Relaxed structures: Ni2MnGa

In Ni2MnGa, every Ni atom was replaced by Fe, Pd or Pt. Each began in the structure of Ni2MnGa, and the atoms and the lattice relaxed within its symmetry.

Ni2MnGa (Fm-3m), spin-polarized, unstable to distortion according to a learned potential, relaxed in r2SCAN (VASP):
{"group": "Fm-3m", "cell": {"a": 5.77}, "sites": [["Ga", "4a", 0, 0, 0], ["Mn", "4b", 0, 0, 0.5], ["Ni", "8c", 0.25, 0.25, 0.25]]}

Ni2MnGa (Fm-3m), spin-polarized, unstable to distortion according to a learned potential, relaxed in WC (GPAW):
{"group": "Fm-3m", "cell": {"a": 5.733}, "sites": [["Ga", "4a", 0, 0, 0], ["Mn", "4b", 0, 0, 0.5], ["Ni", "8c", 0.25, 0.25, 0.25]]}

Ni2MnGa (Fm-3m), spin-polarized, unstable to distortion according to a learned potential, relaxed in TPSS (VASP):
{"group": "Fm-3m", "cell": {"a": 5.739}, "sites": [["Ga", "4a", 0, 0, 0], ["Mn", "4b", 0, 0, 0.5], ["Ni", "8c", 0.25, 0.25, 0.25]]}

Pd2MnGa (Fm-3m), spin-polarized, unstable to distortion according to a learned potential, relaxed in WC (GPAW):
{"group": "Fm-3m", "cell": {"a": 6.115}, "sites": [["Ga", "4a", 0, 0, 0], ["Mn", "4b", 0, 0, 0.5], ["Pd", "8c", 0.25, 0.25, 0.25]]}

Pd2MnGa (Fm-3m), spin-polarized, unstable to distortion according to a learned potential, relaxed in TPSS (VASP):
{"group": "Fm-3m", "cell": {"a": 6.141}, "sites": [["Ga", "4a", 0, 0, 0], ["Mn", "4b", 0, 0, 0.5], ["Pd", "8c", 0.25, 0.25, 0.25]]}

Pt2MnGa (Fm-3m), spin-polarized, unstable to distortion according to a learned potential, relaxed in WC (GPAW):
{"group": "Fm-3m", "cell": {"a": 6.157}, "sites": [["Ga", "4a", 0, 0, 0], ["Mn", "4b", 0, 0, 0.5], ["Pt", "8c", 0.25, 0.25, 0.25]]}

Pt2MnGa (Fm-3m), spin-polarized, unstable to distortion according to a learned potential, relaxed in TPSS (VASP):
{"group": "Fm-3m", "cell": {"a": 6.176}, "sites": [["Ga", "4a", 0, 0, 0], ["Mn", "4b", 0, 0, 0.5], ["Pt", "8c", 0.25, 0.25, 0.25]]}

Pt2MnGa (Fm-3m), held on the lattice of Ni2MnGa, spin-polarized, relaxed in r2SCAN (VASP):
{"group": "Fm-3m", "cell": {"a": 5.771}, "sites": [["Ga", "4a", 0, 0, 0], ["Mn", "4b", 0, 0, 0.5], ["Pt", "8c", 0.25, 0.25, 0.25]]}

Pt2MnGa (Fm-3m), held on the lattice of Ni2MnGa, spin-polarized, relaxed in PBEsol (Quantum ESPRESSO):
{"group": "Fm-3m", "cell": {"a": 5.712}, "sites": [["Ga", "4a", 0, 0, 0], ["Mn", "4b", 0, 0, 0.5], ["Pt", "8c", 0.25, 0.25, 0.25]]}

Pt2MnGa (Fm-3m), held on the lattice of Ni2MnGa, spin-polarized, relaxed in WC (GPAW):
{"group": "Fm-3m", "cell": {"a": 5.733}, "sites": [["Ga", "4a", 0, 0, 0], ["Mn", "4b", 0, 0, 0.5], ["Pt", "8c", 0.25, 0.25, 0.25]]}

Pt2MnGa (Fm-3m), held on the lattice of Ni2MnGa, spin-polarized, relaxed in TPSS (VASP):
{"group": "Fm-3m", "cell": {"a": 5.739}, "sites": [["Ga", "4a", 0, 0, 0], ["Mn", "4b", 0, 0, 0.5], ["Pt", "8c", 0.25, 0.25, 0.25]]}
